Relaxed structures: SnGeO4

Shear strain was applied to SnGeO4 between [100] and [001]. The strain is the decrease of the right angle between them, in hundredths of a radian. Only the atoms relaxed in the strained cells.

SnGeO4 (P-421m), relaxed in PBE+D3 (SIESTA):
{"group": "P-42_1m", "cell": {"a": 4.671, "c": 6.235}, "sites": [["Ge", "2c", 0, 0.5, 0.382], ["O", "4e", 0.1856, 0.6856, 0.1414], ["O", "4e", 0.1995, 0.6995, 0.6094], ["Sn", "2c", 0, 0.5, 0.8687]]}

SnGeO4 (P-421m), +1.12% shear strain between [100] and [001], relaxed in PBEsol (VASP):
{"group": "P2_1", "cell": {"a": 4.599, "b": 4.599, "c": 6.117, "beta": 90.64}, "sites": [["Ge", "2a", 0.2502, 0.9999, 0.382], ["O", "2a", 0.0499, 0.799, 0.6085], ["O", "2a", 0.0634, 0.8144, 0.1414], ["O", "2a", 0.4356, 0.1869, 0.1424], ["O", "2a", 0.4508, 0.1999, 0.6098], ["Sn", "2a", 0.2498, 0, 0.8687]]}

SnGeO4 (P-421m), +1.12% shear strain between [100] and [001], relaxed in PBE+D3 (SIESTA):
{"group": "P2_1", "cell": {"a": 4.671, "b": 4.671, "c": 6.235, "beta": 90.64}, "sites": [["Ge", "2a", 0.2502, 0.9999, 0.382], ["O", "2a", 0.0508, 0.8, 0.6087], ["O", "2a", 0.0635, 0.8153, 0.1409], ["O", "2a", 0.4351, 0.1862, 0.1419], ["O", "2a", 0.4501, 0.1988, 0.61], ["Sn", "2a", 0.2498, 0.9998, 0.8686]]}

SnGeO4 (P-421m), +2.25% shear strain between [100] and [001], relaxed in PBEsol (VASP):
{"group": "P2_1", "cell": {"a": 4.599, "b": 4.599, "c": 6.117, "beta": 91.29}, "sites": [["Ge", "2a", 0.2504, 0.9998, 0.382], ["O", "2a", 0.0503, 0.7983, 0.6079], ["O", "2a", 0.0631, 0.8149, 0.1409], ["O", "2a", 0.435, 0.1877, 0.1429], ["O", "2a", 0.4512, 0.1994, 0.6104], ["Sn", "2a", 0.2496, 0.9999, 0.8687]]}

SnGeO4 (P-421m), +2.25% shear strain between [100] and [001], relaxed in PBE+D3 (SIESTA):
{"group": "P2_1", "cell": {"a": 4.671, "b": 4.671, "c": 6.235, "beta": 91.29}, "sites": [["Ge", "2a", 0.2504, 0.9998, 0.3819], ["O", "2a", 0.0504, 0.8002, 0.6079], ["O", "2a", 0.0617, 0.8172, 0.1403], ["O", "2a", 0.4355, 0.186, 0.1424], ["O", "2a", 0.4516, 0.1972, 0.6107], ["Sn", "2a", 0.2495, 0.9997, 0.8686]]}

SnGeO4 (P-421m), +3.38% shear strain between [100] and [001], relaxed in PBEsol (VASP):
{"group": "P2_1", "cell": {"a": 4.599, "b": 4.599, "c": 6.118, "beta": 91.94}, "sites": [["Ge", "2a", 0.2506, 0.9997, 0.382], ["O", "2a", 0.0495, 0.7988, 0.6072], ["O", "2a", 0.061, 0.8171, 0.1403], ["O", "2a", 0.436, 0.1868, 0.1434], ["O", "2a", 0.4527, 0.1977, 0.611], ["Sn", "2a", 0.2493, 0.9998, 0.8687]]}

SnGeO4 (P-421m), +3.38% shear strain between [100] and [001], relaxed in PBE+D3 (SIESTA):
{"group": "P2_1", "cell": {"a": 4.672, "b": 4.671, "c": 6.236, "beta": 91.94}, "sites": [["Ge", "2a", 0.2509, 0.9997, 0.3819], ["O", "2a", 0.0491, 0.8013, 0.6071], ["O", "2a", 0.0594, 0.8196, 0.1398], ["O", "2a", 0.4364, 0.1852, 0.1429], ["O", "2a", 0.4539, 0.1948, 0.6115], ["Sn", "2a", 0.2491, 0.9995, 0.8686]]}
